Ir5Cu2Ni (R-3m)

Ir5Cu2Ni was built from Ru5Co2Ni (R-3m; itself made from IrCoAl2 by substitution) by replacing Co by Cu, then replacing Ru by Ir.

Structure relaxed by PBEsol in the program VASP. Also run on that structure: r2SCAN (VASP). Relaxed separately: the machine-learned potential MACE-MPA-0.

Computing times, on virtual CPUs of a shared Intel Xeon server
Method | k-points | One run
PBEsol (VASP) | 11×11×11 | not given
r2SCAN (VASP) | 11×11×11 | not given
MACE-MPA-0 | n/a | under 1 s on 1 CPU
PBEsol+DMFT (w2dynamics) | 10×10×10 | 15 min on 8 CPUs
One run is the wall time to compute the 8-atom cell from scratch, at fixed geometry with those k-points, plus any analysis of its bands, orbitals and charges, which differs between methods. DMFT's k-points and times are for primitive cells, which can have fewer atoms, and one run covers its bands and all the iterations of its loop.

A machine-learned potential finds that this structure, once disturbed, distorts and gains at least 158 meV per atom. The properties listed below are for a state with no moment on Ni. The density of states is a broadened average over interpolated bands, and can be 20% or more from the value at the Fermi level itself.

The crystal is trigonal (R-3m). Its primitive cell in POSCAR format:
Ir5Cu2Ni
1.0
2.0994 3.6363 0
-2.0994 3.6363 0
0 -2.4242 6.8714
Cu Ni Ir
2 1 5
Direct
0.2482 0.2482 0.7447
0.7518 0.7518 0.2553
0 0 0
0.6272 0.6272 0.8817
0.3728 0.3728 0.1183
0.1194 0.1194 0.3581
0.8806 0.8806 0.6419
0.5 0.5 0.5

At 0 K, MACE-MPA-0 finds it unstable against strain. In PBEsol it is unstable against its elements.

Property | PBEsol | MACE-MPA-0 | r2SCAN
Formation energy (eV/atom) | 0.321 | 0.297 | n/a
Volume per atom (Å³) | 13.11 | 13.55 | n/a
Density of states at E_F (states/eV per atom) | 1.39 | n/a | 1.25

It has no band gap in PBEsol, and the states at the Fermi level are mainly Ir d. Dynamical mean-field theory (PBEsol+DMFT in w2dynamics; U = 8.5 eV and J = 0.93 eV on Ni d) describes the paramagnet at 600 K. Such results depend on U and J. The paramagnet is a Fermi liquid. It has a mass enhancement of 1.1 and no large unscreened d moment.